Computed properties of HfNbW2O8 (C2/m)

HfNbW2O8 was built from HfNbIr2O8 (C2/m; itself made from IrO2 by substitution) by replacing Ir by W.

Method
VASP relaxed the cell in PBE, with PBE PAW potentials (O, Nb_sv, Hf_pv, W_sv), a 520 eV cutoff, Gaussian smearing of 0.1 eV.

Computing times, on virtual CPUs of a shared server
Method | k-points | One run
PBE (VASP) | 6×6×7 | 2.1 min on 4 CPUs
MS2 (VASP) | 6×6×7 | 3.7 min on 12 CPUs
One run is the wall time to compute the 12-atom cell from scratch, at fixed geometry with those k-points, plus any analysis of its bands, orbitals and charges, which differs between methods.

The density of states is a broadened average over interpolated bands, and can be 20% or more from the value at the Fermi level itself.

Structure
The crystal is monoclinic (C2/m). Its primitive cell in POSCAR format:
HfNbW2O8
1.0
0.0374 4.98 2.8834
0.0374 4.98 -2.8834
-4.975 -0.0432 0
O Nb Hf W
8 1 1 2
Direct
0.1479 0.6354 0.2817
0.1472 0.1472 0.2038
0.3646 0.8521 0.7183
0.8528 0.8528 0.7962
0.6354 0.1479 0.2817
0.6466 0.6466 0.2109
0.8521 0.3646 0.7183
0.3534 0.3534 0.7891
0.5 0.5 0.5
0 0 0.5
0.5 0 0
0 0.5 0

Properties
Method | Formation energy (eV/atom) | Volume per atom (Å³) | Density of states within 0.4 eV of E_F (states/eV per atom)
PBE | −2.329 | 11.91 | 0.54

It has no band gap in PBE, and the states at the Fermi level are mainly W d and Nb d. The machine-learned potential MACE-MPA-0 has no result, as it relaxes the crystal to another structure.